Relaxed structures: TiIrO4

Films of TiIrO4 with (100) faces were cut to different thicknesses. Each has the bulk's composition, and bare surfaces. The in-plane lattice was held at the bulk's, and all atoms relaxed.

The (100) surface of TiIrO4 (I-4m2), 3.9 Å film, relaxed in PBE (VASP):
12
Lattice="3.8639 0 0 0 9.8756 0 0 0 14.9316" pbc="T T F"
O 1.932 3.209 6.284
O 0 9.282 6.297
O 0 5.364 6.587
O 1.932 6.964 6.652
Ir 0 7.318 6.858
Ti 1.932 4.896 6.969
Ti 0 9.834 7.963
Ir 1.932 2.38 8.074
O 1.932 0.426 8.345
O 0 2.027 8.28
O 1.932 4.344 8.634
O 0 8.147 8.648

The (100) surface of TiIrO4 (I-4m2), 5.8 Å film, relaxed in PBE (VASP):
18
Lattice="3.8639 0 0 0 9.8756 0 0 0 16.8632" pbc="T T F"
O 0 5.21 6.237
O 1.932 6.96 6.169
O 1.932 2.987 6.385
Ti 1.932 4.752 6.57
Ir 0 7.304 6.56
O 0 9.261 6.671
Ti 0 0.082 8.432
O 1.932 0.681 8.432
O 0 2.299 8.432
Ir 1.932 2.694 8.432
O 1.932 4.846 8.432
O 0 7.8 8.432
O 0 9.261 10.192
Ti 1.932 4.752 10.293
Ir 0 7.304 10.303
O 1.932 2.987 10.479
O 0 5.21 10.626
O 1.932 6.96 10.694

The (100) surface of TiIrO4 (I-4m2), 7.7 Å film, relaxed in PBE (VASP):
24
Lattice="3.8639 0 0 0 9.8756 0 0 0 18.7948" pbc="T T F"
O 1.932 6.891 6.308
O 1.932 3.011 6.436
O 0 5.19 6.369
O 0 9.22 6.499
Ir 0 7.22 6.61
Ti 1.932 4.789 6.77
Ti 0 0.078 8.121
O 1.932 0.566 8.21
O 0 2.173 8.341
Ir 1.932 2.586 8.394
O 0 7.91 8.462
O 1.932 4.682 8.575
O 0 9.619 10.22
O 1.932 2.972 10.332
Ir 0 7.523 10.401
O 1.932 7.111 10.454
O 0 5.504 10.585
Ti 1.932 5.015 10.674
Ti 0 9.727 12.024
Ir 1.932 2.283 12.185
O 1.932 4.282 12.295
O 1.932 0.252 12.426
O 0 7.949 12.359
O 0 1.954 12.487
